Relaxed structures: CoNiSi4

A uniaxial stress strained CoNiSi4 along [100]. Positive strain is tensile. Indices refer to the conventional cell of the ordered crystal (P4/mmm). On the cubic axes of the simpler crystal in which Co and Ni aren't told apart, [100] is of the type <110>. The atoms and the rest of the lattice relaxed, so that the only stress is the imposed one.

CoNiSi4 (P4/mmm), -0.8% uniaxial strain along [100], relaxed in PBEsol (VASP):
{"group": "Pmmm", "cell": {"a": 3.738, "b": 3.768, "c": 5.365}, "sites": [["Co", "1a", 0, 0, 0], ["Ni", "1h", 0.5, 0.5, 0.5], ["Si", "2r", 0, 0.5, 0.2448], ["Si", "2s", 0.5, 0, 0.2467]]}

CoNiSi4 (P4/mmm), -1.6% uniaxial strain along [100], relaxed in PBEsol (VASP):
{"group": "Pmmm", "cell": {"a": 3.708, "b": 3.769, "c": 5.391}, "sites": [["Co", "1a", 0, 0, 0], ["Ni", "1h", 0.5, 0.5, 0.5], ["Si", "2r", 0, 0.5, 0.2436], ["Si", "2s", 0.5, 0, 0.2476]]}

CoNiSi4 (P4/mmm), -2.4% uniaxial strain along [100], relaxed in PBEsol (VASP):
{"group": "Pmmm", "cell": {"a": 3.678, "b": 3.77, "c": 5.419}, "sites": [["Co", "1a", 0, 0, 0], ["Ni", "1h", 0.5, 0.5, 0.5], ["Si", "2r", 0, 0.5, 0.2423], ["Si", "2s", 0.5, 0, 0.2488]]}

CoNiSi4 (P4/mmm), -2.4% uniaxial strain along [100], other dimensions held, relaxed in PBEsol (VASP):
{"group": "Pmmm", "cell": {"a": 3.678, "b": 3.768, "c": 5.341}, "sites": [["Co", "1a", 0, 0, 0], ["Ni", "1h", 0.5, 0.5, 0.5], ["Si", "2r", 0, 0.5, 0.2428], ["Si", "2s", 0.5, 0, 0.2489]]}
